Relaxed structures: TaMo7

In TaMo7, every Ta atom was replaced by Ti or Nb. Each began in the structure of TaMo7, and the atoms and the lattice relaxed within its symmetry.

TaMo7 (Im-3m), relaxed in PBEsol (our DFT code):
{"group": "Im-3m", "cell": {"a": 6.293}, "sites": [["Mo", "6b", 0, 0, 0.5], ["Mo", "8c", 0.25, 0.25, 0.25], ["Ta", "2a", 0, 0, 0]]}

TaMo7 (Im-3m), relaxed in LDA (GPAW):
{"group": "Im-3m", "cell": {"a": 6.248}, "sites": [["Mo", "6b", 0, 0, 0.5], ["Mo", "8c", 0.25, 0.25, 0.25], ["Ta", "2a", 0, 0, 0]]}

TaMo7 (Im-3m), relaxed in r2SCAN+SOC (our DFT code):
{"group": "Im-3m", "cell": {"a": 6.335}, "sites": [["Mo", "6b", 0, 0, 0.5], ["Mo", "8c", 0.25, 0.25, 0.25], ["Ta", "2a", 0, 0, 0]]}

TaMo7 (Im-3m), relaxed in r2SCAN-L (VASP):
{"group": "Im-3m", "cell": {"a": 6.358}, "sites": [["Mo", "6b", 0, 0, 0.5], ["Mo", "8c", 0.25, 0.25, 0.25], ["Ta", "2a", 0, 0, 0]]}

TiMo7 (Im-3m), relaxed in r2SCAN (our DFT code):
{"group": "Im-3m", "cell": {"a": 6.296}, "sites": [["Mo", "6b", 0, 0, 0.5], ["Mo", "8c", 0.25, 0.25, 0.25], ["Ti", "2a", 0, 0, 0]]}

TiMo7 (Im-3m), relaxed in r2SCAN+SOC (our DFT code):
{"group": "Im-3m", "cell": {"a": 6.297}, "sites": [["Mo", "6b", 0, 0, 0.5], ["Mo", "8c", 0.25, 0.25, 0.25], ["Ti", "2a", 0, 0, 0]]}

TiMo7 (Im-3m), relaxed in r2SCAN-L (VASP):
{"group": "Im-3m", "cell": {"a": 6.319}, "sites": [["Mo", "6b", 0, 0, 0.5], ["Mo", "8c", 0.25, 0.25, 0.25], ["Ti", "2a", 0, 0, 0]]}

NbMo7 (Im-3m), relaxed in r2SCAN (our DFT code):
{"group": "Im-3m", "cell": {"a": 6.335}, "sites": [["Mo", "6b", 0, 0, 0.5], ["Mo", "8c", 0.25, 0.25, 0.25], ["Nb", "2a", 0, 0, 0]]}

NbMo7 (Im-3m), relaxed in PBEsol (our DFT code):
{"group": "Im-3m", "cell": {"a": 6.292}, "sites": [["Mo", "6b", 0, 0, 0.5], ["Mo", "8c", 0.25, 0.25, 0.25], ["Nb", "2a", 0, 0, 0]]}

NbMo7 (Im-3m), relaxed in LDA (GPAW):
{"group": "Im-3m", "cell": {"a": 6.245}, "sites": [["Mo", "6b", 0, 0, 0.5], ["Mo", "8c", 0.25, 0.25, 0.25], ["Nb", "2a", 0, 0, 0]]}

NbMo7 (Im-3m), relaxed in r2SCAN+SOC (our DFT code):
{"group": "Im-3m", "cell": {"a": 6.336}, "sites": [["Mo", "6b", 0, 0, 0.5], ["Mo", "8c", 0.25, 0.25, 0.25], ["Nb", "2a", 0, 0, 0]]}

NbMo7 (Im-3m), relaxed in r2SCAN-L (VASP):
{"group": "Im-3m", "cell": {"a": 6.357}, "sites": [["Mo", "6b", 0, 0, 0.5], ["Mo", "8c", 0.25, 0.25, 0.25], ["Nb", "2a", 0, 0, 0]]}
